Tetragonal Ga4Ge2TeSe from first principles

Ga4Ge2TeSe was modelled from Ga2GeTe (I-42d) by replacing 50% of the Te by Se in an ordered pattern.

Method
We optimised the atoms and lattice with plane-wave HSE06 in our DFT code, keeping the symmetry. For comparison we relaxed it with r2SCAN (our DFT code) and the hybrid HSEsol+SOC (our DFT code).

Computing times, on virtual CPUs of a shared AMD EPYC server
Method | k-points | One run
HSE06 (our DFT code) | 4×4×4 | 2 min on 2 CPUs
r2SCAN (our DFT code) | 6×6×6 | 80 s on 1 CPU
GLLB-SC (GPAW) | 6×6×6 | not given
MS-PBEl (VASP) | 6×6×6 | not given
HSEsol+SOC (our DFT code) | 3×3×3 | 4.5 min on 8 CPUs
One run is the wall time to compute the 8-atom cell from scratch, at fixed geometry with those k-points, plus any analysis of its bands, orbitals and charges, which differs between methods. Semilocal runs correct the energies, forces and stresses of HSE06 (our DFT code) and HSEsol+SOC (our DFT code) for a coarse k-mesh, and a single run's time leaves them out.

HSEsol is HSE06's screened hybrid on PBEsol in place of PBE.

Structure
The crystal is tetragonal, I-4 (No. 82), with a = 5.868 Å, c = 11.798 Å. Its sites are Ga 8g (0.261, 0.282, 0.3711); Ge 2c (0, 1/2, 1/4), 2a (0, 0, 0); Se 2d (1/2, 0, 1/4); Te 2b (0, 0, 1/2). Ga has 2 Ge at 2.43 to 2.45, 1 Se at 2.60 and 1 Te at 2.72 Å.

Properties
Property | Method and value
Band gap (eV) | HSE06 gives 0.90, r2SCAN gives 0.63, HSEsol+SOC gives 0.83
Formation energy (eV/atom) | HSE06 gives −0.293, r2SCAN gives −0.290
Volume per atom (Å³) | HSE06 gives 25.39, r2SCAN gives 25.13, HSEsol+SOC gives 24.56
Harmonic-mean electron mass (m_e) | r2SCAN gives 0.046
Harmonic-mean hole mass (m_e) | r2SCAN gives 0.11

In HSE06 the gap is direct. PBEsol in our DFT code disagrees on the band gap, giving 0.17 eV. Local-orbital LDA in the program CP2K disagrees on the band gap, giving 0.22 eV.

Stability
At 0 K, HSE06 finds no imaginary vibration at the zone centre. Its HSE06 energy of mixing from Ga2GeTe and Ga2GeSe in the I-42d structure is +9 meV/atom.